Computed properties of AgAuICl (Cm)

This crystal was modelled from KAuCl2 (R-3m) by replacing 50% of the Cl by I in an ordered pattern, then replacing K by Ag.

Method
Structure relaxed by PBEsol in our DFT code. Also run on that structure: G0W0@HSE06 (VASP). Relaxed separately: the machine-learned potential SevenNet-0.

Computing times, on virtual CPUs of a shared AMD EPYC server
Method | k-points | One run
PBEsol (our DFT code) | 7×7×7 | 55 s on 1 CPU
HSE06 (VASP) | 4×4×4 | not given
DD-RSH-CAM (VASP) | 4×4×4 | not given
G0W0@HSE06 (VASP) | 3×3×3 | not given
evGW@r2SCAN (VASP) | 3×3×3 | not given
G0W0+BSE (VASP) | 5×5×5 | not given
SevenNet-0 | n/a | under 1 s on 1 CPU
One run is the wall time to compute the 4-atom cell from scratch, at fixed geometry with those k-points, plus any analysis of its bands, orbitals and charges, which differs between methods. One run of DD-RSH-CAM (VASP) leaves out the run for its permittivity. The time of a method with +BSE in its name includes its semilocal bands and screening, but not the run whose gap it borrows.

An atom moved by 1.4 Å as the cell relaxed, so its bonds may not be those that it was built with. The cell's proportions changed by 114% as it relaxed. The G0W0@HSE06 k-mesh misses a band edge, which was reached by a step of 0.23 eV along the PBEsol bands. Spin-orbit coupling is left out of the properties listed below, though the crystal holds I. The formation energy's elemental references include the I2 molecule.

Structure
The crystal is monoclinic (Cm). Its primitive cell in fractional coordinates:
a, b, c = 4.707, 4.707, 7.966 Å; α, β, γ = 124.97°, 76.61°, 114.95°
I 0.7493 0.4442 0.1935
Cl 0.1824 0.5439 0.7263
Ag 0.1002 0.9939 0.0941
Au 0.9681 0.518 0.4861

Properties
Method | Band gap (eV) | Formation energy (eV/atom) | Volume per atom (Å³) | Bulk modulus (GPa)
PBEsol | 1.59 | −0.226 | 32.78 | 11
G0W0@HSE06 | 3.58 | n/a | n/a | n/a
SevenNet-0 | n/a | −0.326 | 36.66 | 6

In PBEsol the gap is indirect; the valence edge is mainly Cl p, I p, Ag d and Au d. evGW@r2SCAN tends to overestimate gaps. The self-consistent evGW@r2SCAN in the program VASP gives a band gap of 3.74 eV. OptPBE-vdW in the program VASP has no result, as its relaxation didn't settle in 14 steps. r2SCAN in our DFT code has no result, as its relaxation didn't settle in 14 steps. Excitons were added by the Bethe-Salpeter equation (G0W0+BSE, in VASP), on r2SCAN bands moved rigidly to the gap of G0W0@HSE06. The equation's k-mesh and limited bands can put its refractive index 5% off, or 10% near the absorption edge. Too narrow a borrowed gap puts the excitons too low by as much, and an index too high. In G0W0+BSE, the mean refractive index at 589 nm is 2.20.

Stability
At 0 K, PBEsol finds a vibration that is very soft or unstable.